Relaxed structures: Ba2Au4Ga3Sn

One point defect at a time was put into Ba2Au4Ga3Sn: Ga vacancy (4-fold site); Ba vacancy; Au vacancy (site 3 of 3). The perfect cell has 30 atoms. Its lattice was held, and the atoms relaxed.

Ba2Au4Ga3Sn (P-4m2), relaxed in r2SCAN:
{"group": "P-4m2", "cell": {"a": 4.744, "c": 10.541}, "sites": [["Au", "1a", 0, 0, 0], ["Au", "1b", 0.5, 0.5, 0], ["Au", "2g", 0, 0.5, 0.3618], ["Ba", "2g", 0, 0.5, 0.7551], ["Ga", "1c", 0.5, 0.5, 0.5], ["Ga", "2g", 0, 0.5, 0.113], ["Sn", "1d", 0, 0, 0.5]]}

Ba2Au4Ga3Sn (P-4m2), relaxed in PBEsol:
{"group": "P-4m2", "cell": {"a": 4.68, "c": 10.503}, "sites": [["Au", "1a", 0, 0, 0], ["Au", "1b", 0.5, 0.5, 0], ["Au", "2g", 0, 0.5, 0.3614], ["Ba", "2g", 0, 0.5, 0.7555], ["Ga", "1c", 0.5, 0.5, 0.5], ["Ga", "2g", 0, 0.5, 0.115], ["Sn", "1d", 0, 0, 0.5]]}

A neutral Ga vacancy (4-fold site) in Ba2Au4Ga3Sn (P-4m2), 30-atom cell, relaxed in r2SCAN:
{"group": "C222", "cell": {"a": 6.71, "b": 20.129, "c": 10.541}, "sites": [["Au", "2a", 0, 0, 0], ["Au", "2b", 0, 0.5, 0], ["Au", "4g", 0, 0.1633, 0], ["Au", "4g", 0, 0.3355, 0], ["Au", "4k", 0.25, 0.25, 0.3576], ["Au", "8l", 0.2275, 0.0902, 0.6378], ["Ba", "4k", 0.25, 0.25, 0.7618], ["Ba", "8l", 0.2406, 0.4189, 0.2537], ["Ga", "4h", 0, 0.1756, 0.5], ["Ga", "4k", 0.25, 0.25, 0.1101], ["Ga", "8l", 0.2489, 0.0817, 0.8854], ["Sn", "2d", 0, 0, 0.5], ["Sn", "4h", 0, 0.3332, 0.5]]}

A neutral Ga vacancy (4-fold site) in Ba2Au4Ga3Sn (P-4m2), 30-atom cell, relaxed in PBEsol:
{"group": "C222", "cell": {"a": 6.618, "b": 19.854, "c": 10.503}, "sites": [["Au", "2a", 0, 0, 0], ["Au", "2b", 0, 0.5, 0], ["Au", "4g", 0, 0.1633, 0], ["Au", "4g", 0, 0.336, 0], ["Au", "4k", 0.25, 0.25, 0.357], ["Au", "8l", 0.2292, 0.0897, 0.6375], ["Ba", "4k", 0.25, 0.25, 0.7616], ["Ba", "8l", 0.2409, 0.4189, 0.2531], ["Ga", "4h", 0, 0.1747, 0.5], ["Ga", "4k", 0.25, 0.25, 0.1112], ["Ga", "8l", 0.2488, 0.0815, 0.8827], ["Sn", "2d", 0, 0, 0.5], ["Sn", "4h", 0, 0.3335, 0.5]]}

A neutral Ba vacancy in Ba2Au4Ga3Sn (P-4m2), 30-atom cell, relaxed in r2SCAN:
29
Lattice="4.7443 4.7443 0 -9.4887 4.7443 0 0 0 10.5407" pbc="T T T"
Au -0.022 0.111 0.038
Au -2.253 2.349 0.046
Au 2.253 2.395 0.046
Au 0.022 4.634 0.038
Au -4.744 4.744 -0.001
Au -2.372 7.117 0.002
Ga -2.337 4.708 1.202
Ga 2.372 4.744 1.24
Ga -7.152 4.78 1.202
Ba -4.732 2.365 2.568
Ba -4.757 7.123 2.568
Au -7.082 4.714 3.798
Au 2.372 4.744 3.822
Au -2.407 4.774 3.798
Sn 0.02 0.054 5.179
Ga 2.279 2.349 5.157
Ga -2.279 2.395 5.157
Sn -0.02 4.69 5.179
Sn -4.744 4.744 5.302
Ga -2.372 7.117 5.288
Au 0 2.372 6.701
Au -0.009 7.076 6.756
Au -4.736 7.157 6.756
Ba 2.372 4.744 7.922
Ba -7.116 4.748 7.988
Ba -2.373 4.741 7.988
Ga 0 2.372 9.288
Ga 0.062 7.053 9.435
Ga -4.807 7.18 9.435

A neutral Ba vacancy in Ba2Au4Ga3Sn (P-4m2), 30-atom cell, relaxed in PBEsol:
29
Lattice="4.6796 4.6796 0 -9.3591 4.6796 0 0 0 10.5033" pbc="T T T"
Au -0.023 0.109 0.029
Au -2.224 2.317 0.039
Au 2.224 2.362 0.039
Au 0.023 4.57 0.029
Au -4.68 4.68 0
Au -2.34 7.019 0.003
Ga -2.305 4.645 1.214
Ga -7.054 4.714 1.214
Ga 2.34 4.68 1.253
Ba -4.672 2.337 2.551
Ba -4.688 7.022 2.551
Au -6.982 4.647 3.783
Au -2.378 4.712 3.783
Au 2.34 4.68 3.802
Sn 0.02 0.035 5.165
Ga 2.29 2.321 5.164
Ga -2.29 2.358 5.164
Sn -0.02 4.644 5.165
Sn -4.68 4.68 5.29
Ga -2.34 7.019 5.28
Au 0 2.34 6.66
Au 0.001 6.983 6.743
Au -4.681 7.056 6.743
Ba 2.34 4.68 7.893
Ba -7.02 4.679 7.96
Ba -2.339 4.68 7.96
Ga 0 2.34 9.216
Ga 0.063 6.958 9.38
Ga -4.743 7.081 9.38

A neutral Au vacancy (site 3 of 3) in Ba2Au4Ga3Sn (P-4m2), 30-atom cell, relaxed in r2SCAN:
29
Lattice="4.7443 4.7443 0 -9.4887 4.7443 0 0 0 10.5407" pbc="T T T"
Au -2.468 2.373 0.023
Au -0.018 4.83 0.02
Au -7.021 7.115 0.023
Au -4.726 9.403 0.02
Ga -7.099 4.746 1.2
Ga -2.39 4.743 1.2
Ga 2.372 4.744 1.207
Ba 0 2.372 2.588
Ba -4.685 7.122 2.586
Ba -0.059 7.111 2.586
Au -7.136 4.743 3.837
Au -2.352 4.746 3.837
Au 2.372 4.744 3.803
Ga -2.441 2.329 5.196
Ga -7.048 7.16 5.196
Sn -0.008 0.186 5.344
Sn 0.008 4.558 5.344
Sn -4.744 4.744 5.259
Ga -2.372 7.117 5.27
Au 0.015 7.067 6.654
Au -4.759 7.166 6.654
Ba -2.341 4.695 7.932
Ba -7.148 4.794 7.932
Ba 2.372 4.744 7.988
Ga -4.782 2.409 9.271
Ga -4.706 7.08 9.271
Ga 0 2.372 9.6
Au -4.744 4.744 10.508
Au -2.372 7.117 10.488

A neutral Au vacancy (site 3 of 3) in Ba2Au4Ga3Sn (P-4m2), 30-atom cell, relaxed in PBEsol:
29
Lattice="4.6796 4.6796 0 -9.3591 4.6796 0 0 0 10.5033" pbc="T T T"
Au -2.446 2.364 0.013
Au -0.039 4.778 0.016
Au -6.913 6.995 0.013
Au -4.64 9.261 0.016
Ga -6.989 4.668 1.234
Ga -2.37 4.691 1.234
Ga 2.34 4.68 1.193
Ba 0 2.34 2.532
Ba -4.632 7.036 2.595
Ba -0.047 7.003 2.595
Au -7.052 4.678 3.832
Au -2.307 4.681 3.832
Au 2.34 4.68 3.773
Ga -2.372 2.295 5.189
Ga 2.372 2.384 5.189
Sn -4.68 4.68 5.244
Ga -2.34 7.019 5.253
Sn -0.019 0.257 5.352
Sn 0.019 4.423 5.352
Au 0.023 6.943 6.613
Au -4.702 7.096 6.613
Ba -2.319 4.637 7.902
Ba -7.041 4.722 7.902
Ba 2.34 4.68 7.986
Ga -4.728 2.384 9.202
Ga -4.631 6.975 9.202
Ga 0 2.34 9.523
Au -4.68 4.68 10.475
Au -2.34 7.019 10.462
